Relaxed structures: Ge3SSeTe

One point defect at a time was put into Ge3SSeTe: S vacancy (site 1 of 2); Te vacancy (site 2 of 2). The perfect cell has 36 atoms. Its lattice was held, and the atoms relaxed.

Ge3SSeTe (P1), relaxed in HSE06:
36
Lattice="-2.3155 -3.9659 8.1113 -6.8054 -1.9809 -7.6702 9.1233 -5.9504 -0.4403" pbc="T T T"
Ge -1.159 -5.949 -6.463
Ge -4.742 -3.962 -4.815
Se -1.462 -3.965 -4.769
Ge 1.022 -7.928 -4.064
Ge 1.021 -3.962 -4.064
S 4.215 -7.934 -3.656
S -4.907 -5.95 -3.216
Ge -2.527 -5.952 -2.363
Ge -2.528 -1.986 -2.364
Te 0.672 -9.914 -2.132
Te 0.671 -5.948 -2.133
Ge 3.351 -5.947 -1.42
S 6.476 -5.951 -1.201
Ge -5.771 -3.963 -0.979
S -2.646 -7.932 -0.76
S -2.647 -3.967 -0.76
Ge 8.842 -5.949 -0.329
Ge -0.279 -7.93 0.111
Ge -0.28 -3.964 0.111
Te 2.959 -7.933 0.479
Te 2.958 -3.968 0.479
Te -6.164 -5.949 0.919
Ge 5.647 -7.933 1.207
Ge -3.475 -5.949 1.648
Se -0.401 -9.915 1.911
Se -0.402 -5.949 1.911
Se -0.403 -1.983 1.91
Ge 2.065 -9.912 2.855
Ge 2.065 -5.947 2.855
Se 5.345 -5.949 2.902
Se -3.778 -3.965 3.342
Ge -1.295 -3.962 4.047
S 1.899 -7.935 4.455
Ge 4.279 -7.937 5.307
Te -1.645 -5.948 5.978
Ge 1.035 -5.947 6.691

A neutral S vacancy (site 1 of 2) in Ge3SSeTe (P1), 36-atom cell, relaxed in HSE06:
35
Lattice="-2.3155 -3.9659 8.1113 -6.8054 -1.9809 -7.6702 9.1233 -5.9504 -0.4403" pbc="T T T"
Ge 2.195 -7.839 -7.828
Ge -1.229 -5.92 -6.349
Ge -4.64 -4.265 -4.82
Se -1.421 -3.878 -4.811
Ge 0.969 -7.765 -3.955
Ge 1.015 -3.896 -4.044
Ge -2.508 -6.295 -2.611
Te 0.624 -9.903 -2.179
Te 0.693 -5.835 -2.079
Ge -2.447 -1.803 -2.09
Ge 3.432 -5.967 -1.86
S 6.603 -5.853 -1.102
Ge -5.791 -4 -1.148
S -2.629 -8.089 -0.91
S -2.644 -3.536 -0.445
Ge -0.242 -7.943 0.077
Te 3.085 -7.932 0.164
Ge -0.266 -3.83 0.233
Te 2.842 -3.844 0.668
Te -6.166 -5.88 0.832
Ge 5.749 -8.032 0.966
Ge -3.405 -5.976 1.548
Se -0.471 -5.949 1.832
Se -0.416 -9.852 2
Se -0.305 -1.961 2.031
Ge 2.078 -6.155 2.695
Se 5.176 -5.781 3.104
Se -3.704 -3.992 3.134
Ge 1.797 -10.166 3.49
Ge -1.313 -3.948 3.969
S 1.948 -4.298 4.293
S 1.863 -7.937 4.398
Ge 4.348 -8.017 5.266
Te -1.846 -5.89 5.972
Ge 0.883 -5.973 6.779

A neutral S vacancy (site 1 of 2) in Ge3SSeTe (P1), 36-atom cell, relaxed in PBEsol:
35
Lattice="-1.9672 -3.9556 7.833 -6.8 -1.979 -7.6998 8.7658 -5.9327 -0.1338" pbc="T T T"
Ge -1.276 -5.892 -6.362
Ge -4.645 -4.159 -4.963
Se -1.613 -3.959 -4.666
Ge 0.911 -7.882 -3.997
S -4.896 -6.029 -3.278
Ge -2.449 -5.929 -2.404
Ge -2.663 -1.84 -2.339
Te 0.538 -9.891 -2.023
Te 0.597 -5.941 -2.013
Ge 3.466 -6.069 -1.56
Ge -5.443 -3.911 -1.267
S 6.111 -5.926 -0.884
S -2.671 -7.901 -0.779
S -2.691 -3.915 -0.755
Ge -0.229 -7.896 0.05
Ge 8.621 -5.915 -0.017
Ge -0.267 -3.95 0.049
Te 2.837 -7.933 0.55
Te -5.953 -5.896 0.645
Te 2.788 -3.949 0.615
Ge 5.504 -7.925 1.308
Ge -3.25 -5.916 1.465
Se -0.327 -9.889 1.949
Se -0.387 -5.94 1.89
Se -0.351 -2.012 1.905
Ge 2.144 -5.945 2.791
Ge 2.125 -9.886 3.083
Se 5.166 -5.927 3.066
Se -3.613 -3.954 3.186
Ge -1.048 -7.912 3.85
Ge -1.078 -3.949 3.846
S 1.891 -7.877 4.437
Ge 4.356 -7.856 5.312
Te -1.525 -5.938 5.803
Ge 1.232 -5.923 6.48

A neutral S vacancy (site 1 of 2) in Ge3SSeTe (P1), 36-atom cell, relaxed in r2SCAN:
35
Lattice="-2.4281 -3.9675 8.1791 -6.8 -1.9807 -7.6377 9.232 -5.954 -0.5403" pbc="T T T"
Ge 2.32 -7.835 -7.85
Ge -1.215 -5.925 -6.368
Ge -4.637 -4.284 -4.767
Se -1.368 -3.867 -4.844
Ge 4.2 -6.209 -4.642
Ge 0.962 -7.777 -3.986
Ge 1.043 -3.886 -4.048
Ge -2.507 -6.307 -2.597
Te 0.649 -9.903 -2.207
Te 0.744 -5.84 -2.109
Ge -2.468 -1.785 -2.073
Ge 3.489 -5.949 -1.909
S 6.727 -5.843 -1.183
Ge -5.872 -4.01 -1.099
S -2.612 -8.104 -0.904
S -2.649 -3.508 -0.421
Ge -0.259 -7.953 0.091
Te 3.176 -7.93 0.099
Ge -0.281 -3.83 0.248
Te 2.857 -3.838 0.651
Ge 5.826 -8.029 0.899
Te -6.242 -5.868 0.903
Ge -3.466 -5.985 1.573
Se -0.51 -5.956 1.824
Se -0.429 -9.851 2.012
Se -0.293 -1.973 2.055
Ge 2.048 -6.184 2.672
Se 5.189 -5.768 3.064
Se -3.746 -3.992 3.151
Ge -1.381 -3.953 4.036
S 1.954 -4.342 4.273
S 1.87 -7.936 4.396
Ge 4.352 -8.042 5.247
Te -1.957 -5.891 6.025
Ge 0.76 -5.973 6.833

A neutral Te vacancy (site 2 of 2) in Ge3SSeTe (P1), 36-atom cell, relaxed in HSE06:
35
Lattice="-2.3155 -3.9659 8.1113 -6.8054 -1.9809 -7.6702 9.1233 -5.9504 -0.4403" pbc="T T T"
Ge -1.206 -5.935 -6.253
Ge -4.621 -4.352 -4.951
Se -1.351 -3.814 -4.824
Se -1.473 -7.559 -4.248
Ge 1.126 -3.988 -4.089
Ge 1.112 -7.846 -3.828
S 4.053 -7.418 -3.396
S -4.782 -6.197 -3.244
Ge -2.478 -6.215 -2.345
Ge -2.647 -1.666 -2.25
Te 0.692 -9.983 -2.163
Ge 2.372 -6.265 -2.095
S 6.553 -5.779 -1.134
Ge -5.764 -4.038 -1.053
S -2.676 -8.117 -0.783
S -2.801 -3.333 -0.477
Ge 8.911 -5.911 -0.384
Ge -0.448 -3.832 -0.067
Ge -0.157 -8.009 0.187
Te 2.958 -7.869 0.185
Te 2.924 -3.99 0.637
Te -6.099 -5.949 0.887
Ge 5.721 -7.903 0.992
Ge -3.399 -5.957 1.519
Se -0.327 -9.943 1.83
Se -0.319 -2.167 1.805
Se -0.374 -6.285 2.237
Ge 2.146 -9.83 2.874
Ge 2.167 -6.142 2.874
Se -3.68 -3.942 3.13
Ge -1.285 -3.967 3.952
S 1.974 -7.941 4.459
Ge 4.355 -7.918 5.292
Te -1.661 -6.04 5.984
Ge 1.036 -6.064 6.793

A neutral Te vacancy (site 2 of 2) in Ge3SSeTe (P1), 36-atom cell, relaxed in PBEsol:
35
Lattice="-1.9672 -3.9556 7.833 -6.8 -1.979 -7.6998 8.7658 -5.9327 -0.1338" pbc="T T T"
Ge -1.309 -5.913 -6.253
Ge -4.565 -4.209 -5.028
Se -1.587 -3.881 -4.625
Se -1.602 -7.753 -4.394
Ge 1.029 -7.763 -3.751
S 3.792 -7.576 -3.265
S -4.725 -5.97 -3.191
Ge -2.361 -6.163 -2.473
Ge -2.512 -1.794 -2.299
Te 0.589 -9.909 -2.028
Ge 2.35 -6.195 -1.886
Ge -5.445 -3.998 -1.257
S -2.685 -8.023 -0.789
S 6.137 -5.864 -0.817
S -2.719 -3.605 -0.58
Ge 8.517 -5.919 -0.12
Ge -0.151 -7.984 -0.015
Ge -0.29 -3.904 0.008
Te 2.796 -7.796 0.425
Te 2.813 -4.002 0.622
Te -5.9 -5.89 0.721
Ge 5.548 -7.97 1.148
Ge -3.224 -5.953 1.438
Se -0.355 -2.095 1.844
Se -0.36 -9.853 1.854
Se -0.309 -6.098 2.117
Ge 2.154 -9.812 2.762
Ge 2.242 -6.046 2.863
Se -3.553 -3.95 3.12
Ge -1.003 -7.921 3.836
Ge -1.057 -3.992 3.759
S 1.943 -7.888 4.498
Ge 4.318 -7.929 5.296
Te -1.424 -5.969 5.845
Ge 1.344 -6.001 6.544

A neutral Te vacancy (site 2 of 2) in Ge3SSeTe (P1), 36-atom cell, relaxed in r2SCAN:
35
Lattice="-2.4281 -3.9675 8.1791 -6.8 -1.9807 -7.6377 9.232 -5.954 -0.5403" pbc="T T T"
Ge -1.169 -5.941 -6.258
Ge -4.619 -4.371 -4.912
Se -1.288 -3.811 -4.844
Se -1.429 -7.534 -4.239
Ge 1.182 -3.995 -4.112
Ge 1.126 -7.866 -3.867
S 4.128 -7.418 -3.459
S -4.767 -6.224 -3.228
Ge -2.466 -6.202 -2.327
Te 0.712 -9.987 -2.181
Ge 2.417 -6.289 -2.161
Ge -2.693 -1.65 -2.244
S 6.652 -5.767 -1.225
Ge -5.852 -4.049 -0.979
S -2.64 -8.119 -0.774
Ge 9.018 -5.916 -0.467
S -2.822 -3.309 -0.46
Ge -0.484 -3.83 -0.068
Te 3.025 -7.869 0.137
Ge -0.182 -7.997 0.184
Te 2.955 -3.999 0.626
Ge 5.779 -7.891 0.92
Te -6.178 -5.948 0.975
Ge -3.464 -5.958 1.558
Se -0.332 -9.947 1.824
Se -0.311 -2.171 1.818
Se -0.406 -6.292 2.261
Ge 2.127 -9.839 2.888
Ge 2.133 -6.158 2.869
Se -3.714 -3.933 3.154
Ge -1.342 -3.97 4.008
S 1.966 -7.946 4.472
Ge 4.353 -7.929 5.269
Te -1.741 -6.058 6.029
Ge 0.928 -6.069 6.857
